Relaxed structures: CoNiGe

In CoNiGe, every Ge atom was replaced by Si, In or Sn. Each began in the structure of CoNiGe, and the atoms and the lattice relaxed within its symmetry.

CoNiGe (P3m1), spin-polarized, unstable to distortion according to a learned potential, relaxed in PBEsol (VASP):
{"group": "P3m1", "cell": {"a": 3.954, "c": 4.981}, "sites": [["Co", "1b", "1/3", "2/3", 0.5005], ["Co", "1c", "2/3", "1/3", 0.7658], ["Ge", "1a", 0, 0, 0.7321], ["Ge", "1c", "2/3", "1/3", 0.2694], ["Ni", "1a", 0, 0, 0.2326], ["Ni", "1b", "1/3", "2/3", 0.9996]]}

CoNiSi (P3m1), unstable to distortion according to a learned potential, relaxed in PBEsol (VASP):
{"group": "P3m1", "cell": {"a": 3.85, "c": 4.877}, "sites": [["Co", "1b", "1/3", "2/3", 0.4996], ["Co", "1c", "2/3", "1/3", 0.771], ["Ni", "1a", 0, 0, 0.2274], ["Ni", "1b", "1/3", "2/3", 0.9988], ["Si", "1a", 0, 0, 0.7239], ["Si", "1c", "2/3", "1/3", 0.2793]]}

CoNiIn (P3m1), spin-polarized, relaxed in PBEsol (VASP):
{"group": "P3m1", "cell": {"a": 4.204, "c": 5.205}, "sites": [["Co", "1b", "1/3", "2/3", 0.4993], ["Co", "1c", "2/3", "1/3", 0.8334], ["In", "1a", 0, 0, 0.6865], ["In", "1c", "2/3", "1/3", 0.3141], ["Ni", "1a", 0, 0, 0.1684], ["Ni", "1b", "1/3", "2/3", 0.9983]]}

CoNiIn (P3m1), held on the lattice of CoNiGe, relaxed in PBEsol (VASP):
{"group": "P3m1", "cell": {"a": 3.954, "c": 4.981}, "sites": [["Co", "1b", "1/3", "2/3", 0.5003], ["Co", "1c", "2/3", "1/3", 0.8361], ["In", "1a", 0, 0, 0.6837], ["In", "1c", "2/3", "1/3", 0.3168], ["Ni", "1a", 0, 0, 0.165], ["Ni", "1b", "1/3", "2/3", 0.9981]]}
